Relaxed structures: Pd3Sn

In Pd3Sn, one Sn atom in 8 was replaced by Ga, As or Pb. All runs used one cell of 32 atoms, in which the atoms and the lattice relaxed.

Pd3Sn (Pm-3m), relaxed in N12 (VASP):
{"group": "Pm-3m", "cell": {"a": 3.992}, "sites": [["Pd", "3c", 0, 0.5, 0.5], ["Sn", "1a", 0, 0, 0]]}

Pd3Sn (Pm-3m), relaxed in r2SCAN+rVV10 (our DFT code):
{"group": "Pm-3m", "cell": {"a": 3.984}, "sites": [["Pd", "3c", 0, 0.5, 0.5], ["Sn", "1a", 0, 0, 0]]}

Ga substituting for Sn in Pd3Sn (Pm-3m), 1 in 8, relaxed in r2SCAN (our DFT code):
{"group": "Pm-3m", "cell": {"a": 7.976}, "sites": [["Ga", "1a", 0, 0, 0], ["Pd", "12i", 0, 0.2471, 0.2471], ["Pd", "12j", 0.2494, 0.2494, 0.5], ["Sn", "1b", 0.5, 0.5, 0.5], ["Sn", "3c", 0, 0.5, 0.5], ["Sn", "3d", 0, 0, 0.5]]}

Ga substituting for Sn in Pd3Sn (Pm-3m), 1 in 8, relaxed in PBEsol (our DFT code):
{"group": "Pm-3m", "cell": {"a": 7.923}, "sites": [["Ga", "1a", 0, 0, 0], ["Pd", "12i", 0, 0.2471, 0.2471], ["Pd", "12j", 0.2494, 0.2494, 0.5], ["Sn", "1b", 0.5, 0.5, 0.5], ["Sn", "3c", 0, 0.5, 0.5], ["Sn", "3d", 0, 0, 0.5]]}

Ga substituting for Sn in Pd3Sn (Pm-3m), 1 in 8, relaxed in N12 (VASP):
{"group": "Pm-3m", "cell": {"a": 7.956}, "sites": [["Ga", "1a", 0, 0, 0], ["Pd", "12i", 0, 0.2473, 0.2473], ["Pd", "12j", 0.2495, 0.2495, 0.5], ["Sn", "1b", 0.5, 0.5, 0.5], ["Sn", "3c", 0, 0.5, 0.5], ["Sn", "3d", 0, 0, 0.5]]}

Ga substituting for Sn in Pd3Sn (Pm-3m), 1 in 8, relaxed in r2SCAN+rVV10 (our DFT code):
{"group": "Pm-3m", "cell": {"a": 7.94}, "sites": [["Ga", "1a", 0, 0, 0], ["Pd", "12i", 0, 0.2471, 0.2471], ["Pd", "12j", 0.2494, 0.2494, 0.5], ["Sn", "1b", 0.5, 0.5, 0.5], ["Sn", "3c", 0, 0.5, 0.5], ["Sn", "3d", 0, 0, 0.5]]}

Ga substituting for Sn in Pd3Sn (Pm-3m), 1 in 8, relaxed in HSE06 (our DFT code):
{"group": "Pm-3m", "cell": {"a": 7.975}, "sites": [["Ga", "1a", 0, 0, 0], ["Pd", "12i", 0, 0.2475, 0.2475], ["Pd", "12j", 0.2495, 0.2495, 0.5], ["Sn", "1b", 0.5, 0.5, 0.5], ["Sn", "3c", 0, 0.5, 0.5], ["Sn", "3d", 0, 0, 0.5]]}

As substituting for Sn in Pd3Sn (Pm-3m), 1 in 8, relaxed in r2SCAN (our DFT code):
{"group": "Pm-3m", "cell": {"a": 7.987}, "sites": [["As", "1a", 0, 0, 0], ["Pd", "12i", 0, 0.2482, 0.2482], ["Pd", "12j", 0.2493, 0.2493, 0.5], ["Sn", "1b", 0.5, 0.5, 0.5], ["Sn", "3c", 0, 0.5, 0.5], ["Sn", "3d", 0, 0, 0.5]]}

As substituting for Sn in Pd3Sn (Pm-3m), 1 in 8, relaxed in PBEsol (our DFT code):
{"group": "Pm-3m", "cell": {"a": 7.927}, "sites": [["As", "1a", 0, 0, 0], ["Pd", "12i", 0, 0.2478, 0.2478], ["Pd", "12j", 0.2492, 0.2492, 0.5], ["Sn", "1b", 0.5, 0.5, 0.5], ["Sn", "3c", 0, 0.5, 0.5], ["Sn", "3d", 0, 0, 0.5]]}

As substituting for Sn in Pd3Sn (Pm-3m), 1 in 8, relaxed in N12 (VASP):
{"group": "Pm-3m", "cell": {"a": 7.96}, "sites": [["As", "1a", 0, 0, 0], ["Pd", "12i", 0, 0.2476, 0.2476], ["Pd", "12j", 0.2492, 0.2492, 0.5], ["Sn", "1b", 0.5, 0.5, 0.5], ["Sn", "3c", 0, 0.5, 0.5], ["Sn", "3d", 0, 0, 0.5]]}

As substituting for Sn in Pd3Sn (Pm-3m), 1 in 8, relaxed in r2SCAN+rVV10 (our DFT code):
{"group": "Pm-3m", "cell": {"a": 7.948}, "sites": [["As", "1a", 0, 0, 0], ["Pd", "12i", 0, 0.2481, 0.2481], ["Pd", "12j", 0.2492, 0.2492, 0.5], ["Sn", "1b", 0.5, 0.5, 0.5], ["Sn", "3c", 0, 0.5, 0.5], ["Sn", "3d", 0, 0, 0.5]]}

Pb substituting for Sn in Pd3Sn (Pm-3m), 1 in 8, relaxed in r2SCAN (our DFT code):
{"group": "Pm-3m", "cell": {"a": 8.022}, "sites": [["Pb", "1a", 0, 0, 0], ["Pd", "12i", 0, 0.2529, 0.2529], ["Pd", "12j", 0.2506, 0.2506, 0.5], ["Sn", "1b", 0.5, 0.5, 0.5], ["Sn", "3c", 0, 0.5, 0.5], ["Sn", "3d", 0, 0, 0.5]]}

Pb substituting for Sn in Pd3Sn (Pm-3m), 1 in 8, relaxed in PBEsol (our DFT code):
{"group": "Pm-3m", "cell": {"a": 7.966}, "sites": [["Pb", "1a", 0, 0, 0], ["Pd", "12i", 0, 0.2526, 0.2526], ["Pd", "12j", 0.2506, 0.2506, 0.5], ["Sn", "1b", 0.5, 0.5, 0.5], ["Sn", "3c", 0, 0.5, 0.5], ["Sn", "3d", 0, 0, 0.5]]}

Pb substituting for Sn in Pd3Sn (Pm-3m), 1 in 8, relaxed in N12 (VASP):
{"group": "Pm-3m", "cell": {"a": 8.001}, "sites": [["Pb", "1a", 0, 0, 0], ["Pd", "12i", 0, 0.2527, 0.2527], ["Pd", "12j", 0.2505, 0.2505, 0.5], ["Sn", "1b", 0.5, 0.5, 0.5], ["Sn", "3c", 0, 0.5, 0.5], ["Sn", "3d", 0, 0, 0.5]]}

Pb substituting for Sn in Pd3Sn (Pm-3m), 1 in 8, relaxed in r2SCAN+rVV10 (our DFT code):
{"group": "Pm-3m", "cell": {"a": 7.985}, "sites": [["Pb", "1a", 0, 0, 0], ["Pd", "12i", 0, 0.2527, 0.2527], ["Pd", "12j", 0.2506, 0.2506, 0.5], ["Sn", "1b", 0.5, 0.5, 0.5], ["Sn", "3c", 0, 0.5, 0.5], ["Sn", "3d", 0, 0, 0.5]]}

Pb substituting for Sn in Pd3Sn (Pm-3m), 1 in 8, relaxed in HSE06 (our DFT code):
{"group": "Pm-3m", "cell": {"a": 8.008}, "sites": [["Pb", "1a", 0, 0, 0], ["Pd", "12i", 0, 0.2527, 0.2527], ["Pd", "12j", 0.2506, 0.2506, 0.5], ["Sn", "1b", 0.5, 0.5, 0.5], ["Sn", "3c", 0, 0.5, 0.5], ["Sn", "3d", 0, 0, 0.5]]}
